Relaxed structures: Sn2S3Se

Sheets with different numbers of (100) layers were taken from layered Sn2S3Se, stacked as in the bulk. Indices refer to the conventional cell of the ordered crystal (Cm). On the hexagonal axes of the simpler crystal in which S and Se aren't told apart, (100) is of the type {0001}. Each sheet stands free in vacuum, and its atoms and in-plane lattice relaxed.

Sn2S3Se (Cm), relaxed in PBE+D3(BJ) (VASP):
{"group": "Cm", "cell": {"a": 24.35, "b": 3.711, "c": 6.417, "beta": 104.97}, "sites": [["S", "2a", 0.1279, 0.5, 0.9645], ["S", "2a", 0.2525, 0.5, 0.7527], ["S", "2a", 0.2525, 0, 0.2544], ["S", "2a", 0.3724, 0.5, 0.5372], ["S", "2a", 0.3728, 0, 0.0387], ["S", "2a", 0.4973, 0, 0.4953], ["Se", "2a", 0.0044, 0, 0.999], ["Se", "2a", 0.1205, 0, 0.4586], ["Sn", "2a", 0.1898, 0.5, 0.3574], ["Sn", "2a", 0.1902, 0, 0.8609], ["Sn", "2a", 0.4345, 0, 0.7639], ["Sn", "2a", 0.4353, 0.5, 0.2675]]}

A sheet of Sn2S3Se (Cm), 2 layers, relaxed in PBE+D3(BJ) (VASP):
12
Lattice="6.4126 0 0 0 3.7079 0 0 0 22.0321" pbc="T T F"
Se 4.236 0 6.484
S 1.022 1.854 6.657
Sn 2.086 0 8.119
Sn 5.312 1.854 8.123
S 6.37 0 9.596
S 3.168 1.854 9.588
S 2.101 0 12.446
S 5.304 1.854 12.438
Sn 4.247 0 13.91
Sn 1.02 1.854 13.914
S 6.369 0 15.378
Se 3.17 1.854 15.55
